Computed properties of MgCd3Zr4Zn4 (I4mm)

This crystal was built from MgHfZn (P4/nmm) by replacing Hf by Zr, then replacing 75% of the Mg by Cd in an ordered pattern.

The DFT code relaxed the cell in r2SCAN, with the DFT code's soft PAW datasets, plane waves to 500 eV, Gaussian smearing of 0.1 eV. A copy was also relaxed with the hybrid HSE06 and PBEsol.

Computing times, on virtual CPUs of a shared AMD EPYC server
Method | k-points | One run
r2SCAN | 7×7×7 | 2.1 min on 1 CPU
PBEsol | 7×7×7 | 85 s on 1 CPU
r2SCAN+SOC | 7×7×7 | 2.6 min on 2 CPUs
HSE06 | 7×7×7 | 66 s on 16 CPUs
HSEsol | 7×7×7 | 64 s on 16 CPUs
One run is the wall time to compute the 12-atom cell from scratch, at fixed geometry with those k-points, plus any analysis of its bands, orbitals and charges, which differs between methods.

HSE06 tends to make a metal's bands too wide and its moments too large, so a GGA is often nearer to measurement. The density of states is a broadened average over interpolated bands, and can be 20% or more from the value at the Fermi level itself.

The crystal is tetragonal (I4mm). Its primitive cell in extended XYZ format, in Å:
12
Lattice="3.1068 -3.1068 0 3.1068 3.1068 0 -3.1068 0 12.0366" pbc="T T T"
Cd 4.66 0 1.079
Cd 1.553 0 1.079
Cd 0 -1.553 10.947
Mg 0 1.553 10.945
Zn -1.553 0 9.144
Zn 1.553 0 9.144
Zn 3.107 1.553 2.876
Zn 3.107 -1.553 2.906
Zr 4.66 0 4.841
Zr 1.553 0 4.841
Zr 0 -1.553 7.213
Zr 0 1.553 7.206

Property | r2SCAN | HSE06 | PBEsol
Formation energy (eV/atom) | −0.126 | −0.123 | −0.129
Volume per atom (Å³) | 19.36 | 19.71 | 18.82
Bulk modulus (GPa) | n/a | n/a | 84
Density of states within 0.4 eV of E_F (states/eV per atom) | 0.51 | 0.44 | 0.53
Shear modulus (GPa) | n/a | n/a | 39

It has no band gap in r2SCAN, and the states at the Fermi level are mainly Zr d. It has none in HSE06 or HSEsol either. The machine-learned potential SevenNet-l3i5 has no result, as it relaxes the crystal to another structure.

At 0 K, r2SCAN finds no imaginary vibration at the zone centre. Its r2SCAN energy of mixing from MgZrZn and CdZrZn in the P4/nmm structure is −14 meV/atom.